Tetragonal La2Ag4LiMg from first principles

La2Ag4LiMg was modelled from LaAg2In (Fm-3m) by replacing 50% of the In by Mg in an ordered pattern, then replacing In by Li.

How was it computed?
Structure relaxed by r2SCAN in our DFT code. Relaxed separately: PBE (our DFT code) and the machine-learned potential PET-MAD-S 1.6.

Computing times, on virtual CPUs of a shared Intel Xeon (Granite Rapids) server
Method | k-points | One run
r2SCAN (our DFT code) | 7×7×5 | 30 s on 1 CPU
r2SCAN (VASP) | 7×7×5 | not given
PBE (our DFT code) | 7×7×5 | 15 s on 1 CPU
PET-MAD-S 1.6 | n/a | under 1 s on 1 CPU
One run is the wall time to compute the 8-atom cell from scratch, at fixed geometry with those k-points, plus any analysis of its bands, orbitals and charges, which differs between methods.

A machine-learned potential finds that this structure, once disturbed, distorts and gains at least 27 meV per atom. The density of states is a broadened average over interpolated bands, and can be 20% or more from the value at the Fermi level itself.

What does the calculation predict?
Property | r2SCAN | PBE | PET-MAD-S 1.6
Formation energy (eV/atom) | −0.210 | −0.242 | −0.218
Volume per atom (Å³) | 23.61 | 23.99 | 23.49
Density of states at E_F (states/eV per atom) | 0.72 | 0.80 | n/a

It has no band gap in r2SCAN, and the states at the Fermi level are mainly La d and Ag p.

What is known of its stability?
At 0 K, PET-MAD-S 1.6 finds it unstable against strain.

Where are the atoms?
The crystal is tetragonal, P4/mmm (No. 123), with a = 5.112 Å, c = 7.226 Å. Its sites are Ag 4i (0, 1/2, 0.249); Mg 1a (0, 0, 0); Li 1d (1/2, 1/2, 1/2); La 1b (0, 0, 1/2), 1c (1/2, 1/2, 0).